Relaxed structures: GaAlO3

In GaAlO3, one O atom in 27 (site 1 of 9) was replaced by N or Cl. All runs used one cell of 45 atoms, in which the atoms and the lattice relaxed.

GaAlO3 (Cm), relaxed in r2SCAN:
{"group": "Cm", "cell": {"a": 15.952, "b": 3.067, "c": 6.129, "beta": 106.84}, "sites": [["Al", "2a", 0.1035, 0, 0.9168], ["Al", "2a", 0.268, 0.5, 0.9203], ["Al", "2a", 0.4355, 0.5, 0.4225], ["Ga", "2a", 0.1017, 0.5, 0.4191], ["Ga", "2a", 0.2696, 0, 0.4191], ["Ga", "2a", 0.4347, 0, 0.922], ["O", "2a", 0.0624, 0, 0.5839], ["O", "2a", 0.1393, 0, 0.2472], ["O", "2a", 0.1577, 0.5, 0.9159], ["O", "2a", 0.2317, 0.5, 0.5842], ["O", "2a", 0.3092, 0.5, 0.2497], ["O", "2a", 0.3193, 0, 0.9125], ["O", "2a", 0.3999, 0, 0.5791], ["O", "2a", 0.4695, 0, 0.2599], ["O", "2a", 0.4948, 0.5, 0.9207]]}

GaAlO3 (Cm), relaxed in PBEsol:
{"group": "Cm", "cell": {"a": 16.01, "b": 3.079, "c": 6.128, "beta": 106.91}, "sites": [["Al", "2a", 0.1035, 0, 0.9166], ["Al", "2a", 0.2681, 0.5, 0.9205], ["Al", "2a", 0.4356, 0.5, 0.4231], ["Ga", "2a", 0.1017, 0.5, 0.4189], ["Ga", "2a", 0.2696, 0, 0.4192], ["Ga", "2a", 0.4347, 0, 0.9223], ["O", "2a", 0.0624, 0, 0.5838], ["O", "2a", 0.1392, 0, 0.247], ["O", "2a", 0.1577, 0.5, 0.9159], ["O", "2a", 0.2317, 0.5, 0.584], ["O", "2a", 0.3094, 0.5, 0.2498], ["O", "2a", 0.3193, 0, 0.9121], ["O", "2a", 0.3999, 0, 0.5792], ["O", "2a", 0.4694, 0, 0.2603], ["O", "2a", 0.4947, 0.5, 0.9203]]}

N substituting for O (site 1 of 9) in GaAlO3 (Cm), 1 in 27, spin-polarized, relaxed in r2SCAN:
45
Lattice="1.7793 3.0746 -5.8746 -7.9859 -1.5372 0.0063 -1.7796 6.1503 5.875" pbc="T T T"
O -6.287 1.534 -5.403
Al -0.04 3.075 -5.387
O -2.665 1.545 -3.433
O -5.366 3.073 -3.374
O 0.029 3.078 -3.431
O -2.665 4.608 -3.435
Al -6.212 1.537 -2.475
Ga -0.881 1.54 -2.463
Al -6.206 4.613 -2.47
Ga -0.875 4.611 -2.459
Ga -3.564 3.079 -2.446
O -7.047 0.001 -1.539
O -4.496 1.531 -1.461
O -7.04 3.071 -1.516
O -1.791 3.079 -1.453
O -4.486 4.616 -1.464
O -1.782 6.141 -1.455
O -7.035 6.154 -1.518
Ga -7.103 -0.004 0.47
N -5.27 -0.002 0.502
O -8.05 1.543 0.474
Al -4.404 1.573 0.471
O -2.654 1.554 0.496
Ga -7.074 3.069 0.467
O -5.25 3.095 0.516
Al -1.796 3.083 0.494
O -8.029 4.612 0.475
Al -4.414 4.615 0.472
O -2.663 4.615 0.499
O -5.256 6.132 0.52
Al -1.783 6.142 0.49
Ga -7.082 6.161 0.466
Al -4.403 7.649 0.467
O -2.651 7.669 0.492
O -1.736 6.144 2.445
O -7.133 3.073 2.481
O -1.735 3.078 2.452
O -4.436 4.61 2.452
O -7.134 6.155 2.478
Ga -5.339 3.073 3.41
Al -7.99 4.613 3.396
Ga -2.657 4.612 3.415
Ga -5.343 6.149 3.415
O -6.278 4.616 4.408
O -3.576 6.155 4.418

N substituting for O (site 1 of 9) in GaAlO3 (Cm), 1 in 27, spin-polarized, relaxed in PBEsol:
45
Lattice="1.7853 3.0864 -5.874 -8.0118 -1.5432 0.0067 -1.7856 6.174 5.8746" pbc="T T T"
O -6.305 1.542 -5.4
Al -0.04 3.087 -5.384
O -2.674 1.55 -3.428
O -5.385 3.084 -3.37
O 0.029 3.09 -3.43
O -2.673 4.627 -3.431
Al -6.233 1.542 -2.479
Ga -0.885 1.546 -2.46
Ga -3.575 3.092 -2.451
Al -6.227 4.631 -2.472
Ga -0.877 4.628 -2.456
O -7.069 0 -1.543
O -4.514 1.534 -1.463
O -7.062 3.082 -1.517
O -1.796 3.091 -1.451
O -4.502 4.635 -1.463
O -7.058 6.178 -1.519
O -1.788 6.165 -1.453
Ga -7.116 -0.005 0.468
N -5.284 -0.003 0.507
O -8.072 1.545 0.478
Al -4.421 1.575 0.468
O -2.664 1.56 0.496
Ga -7.097 3.079 0.466
O -5.267 3.106 0.518
Al -1.801 3.094 0.495
O -8.053 4.629 0.477
Al -4.429 4.633 0.47
O -2.671 4.632 0.5
Ga -7.105 6.186 0.465
O -5.273 6.157 0.522
Al -1.789 6.166 0.492
Al -4.419 7.682 0.465
O -2.66 7.699 0.491
O -1.743 6.167 2.445
O -7.157 3.085 2.482
O -1.741 3.09 2.453
O -4.452 4.627 2.453
O -7.159 6.178 2.477
Ga -5.356 3.085 3.408
Al -8.017 4.632 3.391
Ga -2.667 4.63 3.416
Ga -5.362 6.171 3.415
O -6.302 4.634 4.406
O -3.588 6.179 4.418

Cl substituting for O (site 1 of 9) in GaAlO3 (Cm), 1 in 27, relaxed in r2SCAN:
45
Lattice="1.8239 3.147 -5.8358 -8.1679 -1.5814 0.0076 -1.812 6.2799 5.832" pbc="T T T"
Al -0.062 3.113 -5.351
O -6.478 1.46 -5.347
O -2.661 4.783 -3.451
O -2.668 1.503 -3.44
O -5.574 3.14 -3.409
O 0.015 3.153 -3.405
Al -6.379 1.594 -2.475
Ga -0.904 1.562 -2.469
Al -6.342 4.714 -2.469
Ga -3.624 3.165 -2.391
Ga -0.881 4.731 -2.44
O -7.287 -0.008 -1.5
O -7.182 3.137 -1.514
O -1.854 3.171 -1.465
O -4.573 4.702 -1.485
O -7.157 6.27 -1.505
O -4.545 1.648 -1.449
O -1.777 6.263 -1.434
Ga -7.652 -0.01 0.44
O -8.282 1.674 0.446
Cl -5.451 -0.004 0.481
O -2.629 1.608 0.484
Al -4.356 1.824 0.455
Ga -7.219 3.156 0.459
O -5.377 3.21 0.508
Al -1.848 3.215 0.49
O -8.184 4.705 0.499
Al -4.503 4.711 0.472
O -2.739 4.748 0.491
O -5.397 6.2 0.539
Ga -7.236 6.256 0.471
Al -1.764 6.251 0.489
Al -4.363 7.576 0.453
O -2.646 7.794 0.5
O -1.765 3.166 2.434
O -4.514 4.693 2.445
O -1.74 6.248 2.44
O -7.277 3.123 2.461
O -7.287 6.275 2.539
Ga -5.432 3.131 3.374
Al -8.166 4.656 3.366
Ga -2.703 4.699 3.404
Ga -5.423 6.26 3.378
O -6.371 4.614 4.409
O -3.666 6.264 4.398

Cl substituting for O (site 1 of 9) in GaAlO3 (Cm), 1 in 27, relaxed in PBEsol:
45
Lattice="1.8307 3.1589 -5.8284 -8.1989 -1.5883 0.007 -1.8174 6.3015 5.824" pbc="T T T"
O -6.504 1.465 -5.333
Al -0.064 3.125 -5.341
O -2.684 1.519 -3.436
O -5.584 3.151 -3.406
O 0.014 3.165 -3.396
O -2.676 4.79 -3.446
Al -6.399 1.597 -2.474
Ga -0.91 1.568 -2.462
Al -6.364 4.731 -2.469
Ga -3.636 3.175 -2.399
Ga -0.883 4.746 -2.437
O -7.312 -0.012 -1.501
O -4.563 1.653 -1.452
O -7.204 3.147 -1.515
O -1.86 3.181 -1.463
O -4.59 4.717 -1.485
O -7.185 6.291 -1.504
O -1.783 6.284 -1.434
Ga -7.677 -0.012 0.44
O -8.313 1.677 0.446
Cl -5.47 -0.003 0.461
O -2.638 1.613 0.486
Al -4.371 1.832 0.453
Ga -7.246 3.165 0.457
O -5.4 3.221 0.512
Al -1.856 3.226 0.488
O -8.213 4.719 0.505
Al -4.52 4.727 0.465
O -2.749 4.765 0.491
O -5.419 6.221 0.543
Ga -7.262 6.277 0.47
Al -1.77 6.272 0.49
Al -4.377 7.603 0.453
O -2.653 7.822 0.5
O -1.771 3.175 2.433
O -4.528 4.709 2.443
O -1.749 6.27 2.439
O -7.305 3.131 2.459
O -7.314 6.296 2.536
Ga -5.452 3.14 3.367
Al -8.195 4.673 3.359
Ga -2.714 4.715 3.398
Ga -5.443 6.281 3.372
O -6.395 4.632 4.399
O -3.678 6.289 4.391
